Relaxed structures: Mg8SiGe3

One point defect at a time was put into Mg8SiGe3: Mg vacancy; Si-on-Ge antisite. The perfect cell has 24 atoms. Its lattice was held, and the atoms relaxed.

Mg8SiGe3 (Pm-3m), relaxed in r2SCAN (VASP):
{"group": "Pm-3m", "cell": {"a": 6.348}, "sites": [["Ge", "3c", 0, 0.5, 0.5], ["Mg", "8g", 0.2496, 0.2496, 0.2496], ["Si", "1a", 0, 0, 0]]}

Mg8SiGe3 (Pm-3m), relaxed in r2SCAN+D3(BJ) (VASP):
{"group": "Pm-3m", "cell": {"a": 6.307}, "sites": [["Ge", "3c", 0, 0.5, 0.5], ["Mg", "8g", 0.2496, 0.2496, 0.2496], ["Si", "1a", 0, 0, 0]]}

A neutral Mg vacancy in Mg8SiGe3 (Pm-3m), 24-atom cell, relaxed in r2SCAN (VASP):
{"group": "R3m", "cell": {"a": 8.977, "c": 21.989}, "sites": [["Ge", "9b", 0.0047, 0.5024, 0.0007], ["Ge", "9b", 0.1674, 0.3349, 0.8332], ["Mg", "3a", 0, 0, 0.1248], ["Mg", "3a", 0, 0, 0.3753], ["Mg", "3a", 0, 0, 0.875], ["Mg", "9b", 0.0024, 0.5012, 0.1247], ["Mg", "9b", 0.0124, 0.5062, 0.3718], ["Mg", "9b", 0.1673, 0.3346, 0.9587], ["Mg", "9b", 0.1742, 0.3484, 0.2118], ["Si", "3a", 0, 0, 0.0002], ["Si", "3a", 0, 0, 0.4974]]}

A neutral Mg vacancy in Mg8SiGe3 (Pm-3m), 24-atom cell, relaxed in PBE (VASP):
{"group": "R3m", "cell": {"a": 9.05, "c": 22.167}, "sites": [["Ge", "9b", 0.0028, 0.5014, 0.0004], ["Ge", "9b", 0.1674, 0.3349, "5/6"], ["Mg", "3a", 0, 0, 0.125], ["Mg", "3a", 0, 0, 0.3751], ["Mg", "3a", 0, 0, 0.8753], ["Mg", "9b", 0.0028, 0.5014, 0.1245], ["Mg", "9b", 0.0103, 0.5052, 0.3722], ["Mg", "9b", 0.1671, 0.3343, 0.9588], ["Mg", "9b", 0.1748, 0.3495, 0.2116], ["Si", "3a", 0, 0, 0.0005], ["Si", "3a", 0, 0, 0.497]]}

A neutral Mg vacancy in Mg8SiGe3 (Pm-3m), 24-atom cell, relaxed in r2SCAN+D3(BJ) (VASP):
{"group": "R3m", "cell": {"a": 8.92, "c": 21.85}, "sites": [["Ge", "9b", 0.0034, 0.5017, 0.0005], ["Ge", "9b", 0.1673, 0.3346, 0.8333], ["Mg", "3a", 0, 0, 0.125], ["Mg", "3a", 0, 0, 0.3752], ["Mg", "3a", 0, 0, 0.8752], ["Mg", "9b", 0.0022, 0.5011, 0.1246], ["Mg", "9b", 0.012, 0.506, 0.3719], ["Mg", "9b", 0.1672, 0.3344, 0.9587], ["Mg", "9b", 0.1741, 0.3481, 0.2117], ["Si", "3a", 0, 0, 0.0005], ["Si", "3a", 0, 0, 0.4975]]}

A neutral Si-on-Ge antisite in Mg8SiGe3 (Pm-3m), 24-atom cell, relaxed in r2SCAN (VASP):
{"group": "I4/mmm", "cell": {"a": 8.977, "c": 12.696}, "sites": [["Ge", "2b", 0, 0, 0.5], ["Ge", "8f", 0.25, 0.25, 0.25], ["Mg", "16n", 0, 0.2499, 0.1246], ["Mg", "16n", 0, 0.2504, 0.3751], ["Si", "2a", 0, 0, 0], ["Si", "4c", 0, 0.5, 0]]}

A neutral Si-on-Ge antisite in Mg8SiGe3 (Pm-3m), 24-atom cell, relaxed in PBE (VASP):
{"group": "I4/mmm", "cell": {"a": 9.05, "c": 12.798}, "sites": [["Ge", "2b", 0, 0, 0.5], ["Ge", "8f", 0.25, 0.25, 0.25], ["Mg", "16n", 0, 0.2499, 0.1243], ["Mg", "16n", 0, 0.2508, 0.3753], ["Si", "2a", 0, 0, 0], ["Si", "4c", 0, 0.5, 0]]}

A neutral Si-on-Ge antisite in Mg8SiGe3 (Pm-3m), 24-atom cell, relaxed in r2SCAN+D3(BJ) (VASP):
{"group": "I4/mmm", "cell": {"a": 8.92, "c": 12.615}, "sites": [["Ge", "2b", 0, 0, 0.5], ["Ge", "8f", 0.25, 0.25, 0.25], ["Mg", "16n", 0, 0.2499, 0.1246], ["Mg", "16n", 0, 0.2504, 0.3751], ["Si", "2a", 0, 0, 0], ["Si", "4c", 0, 0.5, 0]]}
